Relaxed structures: Ag4BC

In Ag4BC, every Ag atom was replaced by Ni or Au. Each began in the structure of Ag4BC, and the atoms and the lattice relaxed within its symmetry.

Ag4BC (P4/mmm), relaxed in vdW-DF-cx (VASP):
{"group": "P4/mmm", "cell": {"a": 3.927, "c": 5.551}, "sites": [["Ag", "4i", 0, 0.5, 0.2519], ["B", "1d", 0.5, 0.5, 0.5], ["C", "1a", 0, 0, 0]]}

Ag4BC (P4/mmm), relaxed in OFR2 (VASP):
{"group": "P4/mmm", "cell": {"a": 3.936, "c": 5.564}, "sites": [["Ag", "4i", 0, 0.5, 0.2521], ["B", "1d", 0.5, 0.5, 0.5], ["C", "1a", 0, 0, 0]]}

Ag4BC (P4/mmm), relaxed in HISS (our DFT code):
{"group": "P4/mmm", "cell": {"a": 3.955, "c": 5.606}, "sites": [["Ag", "4i", 0, 0.5, 0.2512], ["B", "1d", 0.5, 0.5, 0.5], ["C", "1a", 0, 0, 0]]}

Ag4BC (P4/mmm), relaxed in HSE06 (our DFT code):
{"group": "P4/mmm", "cell": {"a": 3.96, "c": 5.614}, "sites": [["Ag", "4i", 0, 0.5, 0.2518], ["B", "1d", 0.5, 0.5, 0.5], ["C", "1a", 0, 0, 0]]}

Ni4BC (P4/mmm), unstable to distortion according to a learned potential, relaxed in vdW-DF-cx (VASP):
{"group": "P4/mmm", "cell": {"a": 3.382, "c": 4.787}, "sites": [["B", "1d", 0.5, 0.5, 0.5], ["C", "1a", 0, 0, 0], ["Ni", "4i", 0, 0.5, 0.246]]}

Ni4BC (P4/mmm), unstable to distortion according to a learned potential, relaxed in r2SCAN (our DFT code):
{"group": "P4/mmm", "cell": {"a": 3.381, "c": 4.785}, "sites": [["B", "1d", 0.5, 0.5, 0.5], ["C", "1a", 0, 0, 0], ["Ni", "4i", 0, 0.5, 0.2464]]}

Ni4BC (P4/mmm), unstable to distortion according to a learned potential, relaxed in OFR2 (VASP):
{"group": "P4/mmm", "cell": {"a": 3.38, "c": 4.782}, "sites": [["B", "1d", 0.5, 0.5, 0.5], ["C", "1a", 0, 0, 0], ["Ni", "4i", 0, 0.5, 0.2466]]}

Ni4BC (P4/mmm), unstable to distortion according to a learned potential, relaxed in HSE06 (our DFT code):
{"group": "P4/mmm", "cell": {"a": 3.366, "c": 4.77}, "sites": [["B", "1d", 0.5, 0.5, 0.5], ["C", "1a", 0, 0, 0], ["Ni", "4i", 0, 0.5, 0.2456]]}

Au4BC (P4/mmm), unstable to distortion according to a learned potential, relaxed in vdW-DF-cx (VASP):
{"group": "P4/mmm", "cell": {"a": 3.977, "c": 5.627}, "sites": [["Au", "4i", 0, 0.5, 0.2547], ["B", "1d", 0.5, 0.5, 0.5], ["C", "1a", 0, 0, 0]]}

Au4BC (P4/mmm), unstable to distortion according to a learned potential, relaxed in r2SCAN (our DFT code):
{"group": "P4/mmm", "cell": {"a": 3.993, "c": 5.665}, "sites": [["Au", "4i", 0, 0.5, 0.2559], ["B", "1d", 0.5, 0.5, 0.5], ["C", "1a", 0, 0, 0]]}

Au4BC (P4/mmm), unstable to distortion according to a learned potential, relaxed in OFR2 (VASP):
{"group": "P4/mmm", "cell": {"a": 3.981, "c": 5.635}, "sites": [["Au", "4i", 0, 0.5, 0.2552], ["B", "1d", 0.5, 0.5, 0.5], ["C", "1a", 0, 0, 0]]}

Au4BC (P4/mmm), unstable to distortion according to a learned potential, relaxed in HISS (our DFT code):
{"group": "P4/mmm", "cell": {"a": 3.961, "c": 5.677}, "sites": [["Au", "4i", 0, 0.5, 0.2557], ["B", "1d", 0.5, 0.5, 0.5], ["C", "1a", 0, 0, 0]]}

Au4BC (P4/mmm), unstable to distortion according to a learned potential, relaxed in HSE06 (our DFT code):
{"group": "P4/mmm", "cell": {"a": 3.972, "c": 5.689}, "sites": [["Au", "4i", 0, 0.5, 0.2559], ["B", "1d", 0.5, 0.5, 0.5], ["C", "1a", 0, 0, 0]]}

Ni4BC (P4/mmm), held on the lattice of Ag4BC, relaxed in PBEsol (our DFT code):
{"group": "P4/mmm", "cell": {"a": 3.912, "c": 5.532}, "sites": [["B", "1d", 0.5, 0.5, 0.5], ["C", "1a", 0, 0, 0], ["Ni", "4i", 0, 0.5, 0.2408]]}

Ni4BC (P4/mmm), held on the lattice of Ag4BC, relaxed in vdW-DF-cx (VASP):
{"group": "P4/mmm", "cell": {"a": 3.927, "c": 5.551}, "sites": [["B", "1d", 0.5, 0.5, 0.5], ["C", "1a", 0, 0, 0], ["Ni", "4i", 0, 0.5, 0.2412]]}

Ni4BC (P4/mmm), held on the lattice of Ag4BC, relaxed in r2SCAN (our DFT code):
{"group": "P4/mmm", "cell": {"a": 3.957, "c": 5.595}, "sites": [["B", "1d", 0.5, 0.5, 0.5], ["C", "1a", 0, 0, 0], ["Ni", "4i", 0, 0.5, 0.2415]]}

Ni4BC (P4/mmm), held on the lattice of Ag4BC, relaxed in OFR2 (VASP):
{"group": "P4/mmm", "cell": {"a": 3.936, "c": 5.564}, "sites": [["B", "1d", 0.5, 0.5, 0.5], ["C", "1a", 0, 0, 0], ["Ni", "4i", 0, 0.5, 0.2393]]}

Ni4BC (P4/mmm), held on the lattice of Ag4BC, relaxed in HSE06 (our DFT code):
{"group": "P4/mmm", "cell": {"a": 3.96, "c": 5.615}, "sites": [["B", "1d", 0.5, 0.5, 0.5], ["C", "1a", 0, 0, 0], ["Ni", "4i", 0, 0.5, 0.2341]]}
